Tetragonal SrMo2Cr2O9 from first principles

The starting structure is that of SrBi2Ta2O9 (Aea2), with Bi replaced by Cr, and Ta replaced by Mo.

Method
VASP relaxed the atoms and the lattice in PBE+U, with PBE PAW potentials (O, Cr_pv, Sr_sv, Mo_pv), a 520 eV cutoff, Gaussian smearing of 0.05 eV, U = 3.7 eV on Cr d, U = 4.38 eV on Mo d and 4×4×4 k-points along the computed cell's own vectors. r2SCAN was run once at that geometry, with no U, from the same starting spins. Its potential for Cr has the 3p shell in the core. The spins are collinear and spin–orbit coupling is left out, so no moment has an orbital part. An atom's moment is the part within a sphere round it, so the atoms' moments needn't add up to the cell's. In a test, such moments on V to Ni lay typically 0.2 to 0.4 μB from measured ordered moments. In a test, a search of spin orders like the one below ended with antiparallel spins for three in four known antiferromagnets, and with parallel ones for seven in eight ferromagnets.

Computing times, on virtual CPUs of a shared server
Method | k-points | Work | Runs | Total CPU time
PBE+U (VASP) | 4×4×4 | 1 cell of 28 atoms, relaxed | 5 | 25 h
r2SCAN (VASP) | 4×4×4 | 1 cell of 28 atoms, fixed geometry | 1 | 2.5 h
A total includes any relaxation, mostly from another method's geometry, and further runs for band edges, spin states, other properties or references, whose cells and meshes can differ.

A machine-learned potential finds that the relaxed structure, once disturbed, distorts and gains about 11 meV per atom or more. The atoms moved far, or the cell changed much in shape, as it relaxed. So its bonds may not be those of the starting structure. In a metal, r2SCAN tends to overstate moments. The PBE+U formation energy is against the pure elements, each relaxed by the same method but with no U on Cr or Mo. It includes the fitted corrections of Wang et al. (2021) that the Materials Project uses: −0.687 eV for each O, −1.999 eV for each Cr and −3.202 eV for each Mo. In a test on known compounds, such values lay typically 0.05 eV per atom from measured enthalpies, and over 0.18 in one case of ten. It doesn't show whether the crystal is stable against other compounds.

Structure
The crystal is tetragonal, I4/mmm (No. 139), with a = 3.917 Å, c = 25.814 Å. These and the sites are of the conventional cell, and the computed one has 28 atoms.

Element | Site | Position | Spin moment in PBE+U (μB) | Spin moment in r2SCAN (μB)
O | 4e | 0, 0, 0.1497 | −0.09 | −0.05
O | 4d | 0, 1/2, 1/4 | −0.08 | −0.04
O | 2a | 0, 0, 0 | −0.02 | 0.00
O | 8g | 0, 1/2, 0.0727 | −0.02 | 0.02
Cr | 4e | 0, 0, 0.2283 | 3.41 | 3.34
Sr | 2b | 0, 0, 1/2 | 0.00 | 0.00
Mo | 4e | 0, 0, 0.0816 | 0.58 | 0.25

Results
Net spin moment of the 28-atom cell: PBE+U gives 15.75 μB, r2SCAN gives 14.76 μB
Formation energy: PBE+U gives −2.245 eV/atom
Volume: PBE+U gives 14.14 Å³ per atom

In PBE+U the state given has parallel spins, and no gap or one of under 0.1 eV. Its spins started with sizes of 4 μB on Cr and 1 μB on Mo. The crystal was first relaxed from a start with parallel spins, and two other patterns of signs were then tried at that geometry. The first state is the one given. The nearest other had antiparallel spins that cancel, and lay 6 meV per atom of Cr or Mo above it. So small a difference leaves the true order open. The relaxation kept the symmetry of the atoms and their starting spins. Any distortions of under 0.02 Å were then averaged out. The crystal started in the space group Aea2 and ended in I4/mmm. r2SCAN reached another spin state than PBE+U did.